Relaxed structures: BaS3

Biaxial strain was applied to BaS3 in the (001) plane. Positive strain is tensile. The atoms and the rest of the lattice relaxed, so that the only stress is the imposed one.

BaS3 (P-421m), relaxed in HSE06 (VASP):
{"group": "P-42_1m", "cell": {"a": 6.9, "c": 4.206}, "sites": [["Ba", "2a", 0, 0, 0], ["S", "2c", 0, 0.5, 0.7907], ["S", "4e", 0.1777, 0.6777, 0.5278]]}

BaS3 (P-421m), relaxed in LDA (GPAW):
{"group": "P-42_1m", "cell": {"a": 6.733, "c": 4.052}, "sites": [["Ba", "2a", 0, 0, 0], ["S", "2c", 0, 0.5, 0.7933], ["S", "4e", 0.1825, 0.6825, 0.5131]]}

BaS3 (P-421m), relaxed in vdW-DF-C09 (SIESTA):
{"group": "P-42_1m", "cell": {"a": 6.84, "c": 4.094}, "sites": [["Ba", "2a", 0, 0, 0], ["S", "2c", 0, 0.5, 0.7994], ["S", "4e", 0.1845, 0.6845, 0.5161]]}

BaS3 (P-421m), +0.5% biaxial strain in the (001) plane, relaxed in HSE06 (VASP):
{"group": "P-42_1m", "cell": {"a": 6.934, "c": 4.194}, "sites": [["Ba", "2a", 0, 0, 0], ["S", "2c", 0, 0.5, 0.7913], ["S", "4e", 0.177, 0.677, 0.5278]]}

BaS3 (P-421m), +0.5% biaxial strain in the (001) plane, relaxed in PBEsol (Quantum ESPRESSO):
{"group": "P-42_1m", "cell": {"a": 6.84, "c": 4.094}, "sites": [["Ba", "2a", 0, 0, 0], ["S", "2c", 0, 0.5, 0.7922], ["S", "4e", 0.181, 0.681, 0.5165]]}

BaS3 (P-421m), +0.5% biaxial strain in the (001) plane, relaxed in r2SCAN (VASP):
{"group": "P-42_1m", "cell": {"a": 6.95, "c": 4.188}, "sites": [["Ba", "2a", 0, 0, 0], ["S", "2c", 0, 0.5, 0.7917], ["S", "4e", 0.1778, 0.6778, 0.5256]]}

BaS3 (P-421m), +0.5% biaxial strain in the (001) plane, relaxed in LDA (GPAW):
{"group": "P-42_1m", "cell": {"a": 6.766, "c": 4.036}, "sites": [["Ba", "2a", 0, 0, 0], ["S", "2c", 0, 0.5, 0.7939], ["S", "4e", 0.1818, 0.6818, 0.5126]]}

BaS3 (P-421m), +0.5% biaxial strain in the (001) plane, relaxed in vdW-DF-C09 (SIESTA):
{"group": "P-42_1m", "cell": {"a": 6.874, "c": 4.079}, "sites": [["Ba", "2a", 0, 0, 0], ["S", "2c", 0, 0.5, 0.7999], ["S", "4e", 0.1839, 0.6839, 0.5157]]}

BaS3 (P-421m), +1% biaxial strain in the (001) plane, relaxed in HSE06 (VASP):
{"group": "P-42_1m", "cell": {"a": 6.969, "c": 4.182}, "sites": [["Ba", "2a", 0, 0, 0], ["S", "2c", 0, 0.5, 0.7917], ["S", "4e", 0.1764, 0.6764, 0.5276]]}

BaS3 (P-421m), +1% biaxial strain in the (001) plane, relaxed in PBEsol (Quantum ESPRESSO):
{"group": "P-42_1m", "cell": {"a": 6.874, "c": 4.079}, "sites": [["Ba", "2a", 0, 0, 0], ["S", "2c", 0, 0.5, 0.7928], ["S", "4e", 0.1803, 0.6803, 0.5162]]}

BaS3 (P-421m), +1% biaxial strain in the (001) plane, relaxed in r2SCAN (VASP):
{"group": "P-42_1m", "cell": {"a": 6.984, "c": 4.175}, "sites": [["Ba", "2a", 0, 0, 0], ["S", "2c", 0, 0.5, 0.792], ["S", "4e", 0.1772, 0.6772, 0.5254]]}

BaS3 (P-421m), +1% biaxial strain in the (001) plane, relaxed in LDA (GPAW):
{"group": "P-42_1m", "cell": {"a": 6.8, "c": 4.02}, "sites": [["Ba", "2a", 0, 0, 0], ["S", "2c", 0, 0.5, 0.7946], ["S", "4e", 0.1811, 0.6811, 0.5122]]}

BaS3 (P-421m), +1% biaxial strain in the (001) plane, relaxed in vdW-DF-C09 (SIESTA):
{"group": "P-42_1m", "cell": {"a": 6.909, "c": 4.065}, "sites": [["Ba", "2a", 0, 0, 0], ["S", "2c", 0, 0.5, 0.8005], ["S", "4e", 0.1832, 0.6832, 0.5154]]}

BaS3 (P-421m), +1.5% biaxial strain in the (001) plane, relaxed in HSE06 (VASP):
{"group": "P-42_1m", "cell": {"a": 7.003, "c": 4.17}, "sites": [["Ba", "2a", 0, 0, 0], ["S", "2c", 0, 0.5, 0.7922], ["S", "4e", 0.1758, 0.6758, 0.5277]]}

BaS3 (P-421m), +1.5% biaxial strain in the (001) plane, relaxed in PBEsol (Quantum ESPRESSO):
{"group": "P-42_1m", "cell": {"a": 6.908, "c": 4.065}, "sites": [["Ba", "2a", 0, 0, 0], ["S", "2c", 0, 0.5, 0.7935], ["S", "4e", 0.1796, 0.6796, 0.5159]]}

BaS3 (P-421m), +1.5% biaxial strain in the (001) plane, relaxed in r2SCAN (VASP):
{"group": "P-42_1m", "cell": {"a": 7.019, "c": 4.162}, "sites": [["Ba", "2a", 0, 0, 0], ["S", "2c", 0, 0.5, 0.7923], ["S", "4e", 0.1766, 0.6766, 0.5252]]}

BaS3 (P-421m), +1.5% biaxial strain in the (001) plane, relaxed in LDA (GPAW):
{"group": "P-42_1m", "cell": {"a": 6.834, "c": 4.004}, "sites": [["Ba", "2a", 0, 0, 0], ["S", "2c", 0, 0.5, 0.7953], ["S", "4e", 0.1805, 0.6805, 0.5119]]}

BaS3 (P-421m), +1.5% biaxial strain in the (001) plane, relaxed in vdW-DF-C09 (SIESTA):
{"group": "P-42_1m", "cell": {"a": 6.943, "c": 4.051}, "sites": [["Ba", "2a", 0, 0, 0], ["S", "2c", 0, 0.5, 0.801], ["S", "4e", 0.1826, 0.6826, 0.5151]]}

BaS3 (P-421m), +1.5% biaxial strain in the (001) plane, other dimensions held, relaxed in HSE06 (VASP):
{"group": "P-42_1m", "cell": {"a": 7.003, "c": 4.206}, "sites": [["Ba", "2a", 0, 0, 0], ["S", "2c", 0, 0.5, 0.7916], ["S", "4e", 0.1759, 0.6759, 0.5298]]}

BaS3 (P-421m), +1.5% biaxial strain in the (001) plane, other dimensions held, relaxed in PBEsol (Quantum ESPRESSO):
{"group": "P-42_1m", "cell": {"a": 6.908, "c": 4.109}, "sites": [["Ba", "2a", 0, 0, 0], ["S", "2c", 0, 0.5, 0.7915], ["S", "4e", 0.1799, 0.6799, 0.5178]]}

BaS3 (P-421m), +1.5% biaxial strain in the (001) plane, other dimensions held, relaxed in r2SCAN (VASP):
{"group": "P-42_1m", "cell": {"a": 7.019, "c": 4.202}, "sites": [["Ba", "2a", 0, 0, 0], ["S", "2c", 0, 0.5, 0.7917], ["S", "4e", 0.1767, 0.6767, 0.5273]]}

BaS3 (P-421m), +1.5% biaxial strain in the (001) plane, other dimensions held, relaxed in LDA (GPAW):
{"group": "P-42_1m", "cell": {"a": 6.834, "c": 4.052}, "sites": [["Ba", "2a", 0, 0, 0], ["S", "2c", 0, 0.5, 0.7924], ["S", "4e", 0.1808, 0.6808, 0.5134]]}

BaS3 (P-421m), +1.5% biaxial strain in the (001) plane, other dimensions held, relaxed in vdW-DF-C09 (SIESTA):
{"group": "P-42_1m", "cell": {"a": 6.943, "c": 4.094}, "sites": [["Ba", "2a", 0, 0, 0], ["S", "2c", 0, 0.5, 0.7986], ["S", "4e", 0.1829, 0.6829, 0.5167]]}
